Relaxed structures: Ti3ZrBi2P2

The Zr and Ti atoms of Ti3ZrBi2P2 were arranged in different patterns on the sites that they share. All patterns used one cell of 16 atoms with 8 of these sites, and the atoms and the lattice relaxed.

Ti3ZrBi2P2 (P3m1), P3m1 order with 27% unlike pairs, relaxed in r2SCAN:
{"group": "P3m1", "cell": {"a": 3.725, "c": 13.046}, "sites": [["Bi", "1a", 0, 0, 0.8453], ["Bi", "1b", "1/3", "2/3", 0.36], ["P", "1c", "2/3", "1/3", 0.0866], ["P", "1c", "2/3", "1/3", 0.6017], ["Ti", "1a", 0, 0, 0.5089], ["Ti", "1b", "1/3", "2/3", 0.6945], ["Ti", "1b", "1/3", "2/3", 0.996], ["Zr", "1a", 0, 0, 0.1955]]}

Ti3ZrBi2P2 (P3m1), P3m1 order with 27% unlike pairs, relaxed in PBEsol:
{"group": "P3m1", "cell": {"a": 3.675, "c": 13.002}, "sites": [["Bi", "1a", 0, 0, 0.6396], ["Bi", "1b", "1/3", "2/3", 0.1548], ["P", "1c", "2/3", "1/3", 0.3982], ["P", "1c", "2/3", "1/3", 0.9139], ["Ti", "1a", 0, 0, 0.004], ["Ti", "1a", 0, 0, 0.3059], ["Ti", "1b", "1/3", "2/3", 0.4903], ["Zr", "1b", "1/3", "2/3", 0.8048]]}
